Relaxed structures: SnPt2Se6

In a sheet of SnPt2Se6, every Se atom was replaced by S or Te. Each began in the structure of SnPt2Se6, and the atoms and the in-plane lattice relaxed within its symmetry.

A sheet of SnPt2Se6, relaxed in PBE (GPAW):
9
Lattice="3.7883 0 0 -1.8941 9.7895 0 0 0 16.035" pbc="T T F"
Se 0 4.2 6.503
Se 1.894 7.792 6.629
Se 1.894 1.093 6.703
Pt 0 2.164 8.008
Sn 1.894 5.449 8.018
Pt 0 8.734 8.027
Se 0 0.016 9.332
Se 1.894 3.106 9.406
Se 0 6.698 9.532

A sheet of SnPt2S6, relaxed in PBE (GPAW):
9
Lattice="3.6167 0 0 -1.8084 9.3527 0 0 0 15.8892" pbc="T T F"
S 0 4.017 6.534
S 1.808 7.441 6.647
S 1.808 1.043 6.709
Pt 0 2.065 7.935
Sn 1.808 5.206 7.945
Pt 0 8.347 7.955
S 0 0.016 9.18
S 1.808 2.971 9.242
S 0 6.395 9.355

A sheet of SnPt2Te6, relaxed in PBE (GPAW):
9
Lattice="4.0535 0 0 -2.0268 10.4828 0 0 0 16.3264" pbc="T T F"
Te 0 4.476 6.508
Te 2.027 8.363 6.664
Te 2.027 1.174 6.774
Pt 0 2.317 8.157
Sn 2.027 5.835 8.163
Pt 0 9.353 8.17
Te 0 0.013 9.552
Te 2.027 3.307 9.662
Te 0 7.194 9.818

A sheet of SnPt2S6, held on the lattice of SnPt2Se6, relaxed in PBE (GPAW):
9
Lattice="3.7883 0 0 -1.8941 9.7898 0 0 0 16.035" pbc="T T F"
S 0 4.175 6.693
S 1.894 7.817 6.79
S 1.894 1.093 6.857
Pt 0 2.153 8.013
Sn 1.894 5.449 8.018
Pt 0 8.745 8.022
S 0 0.016 9.178
S 1.894 3.082 9.245
S 0 6.723 9.342
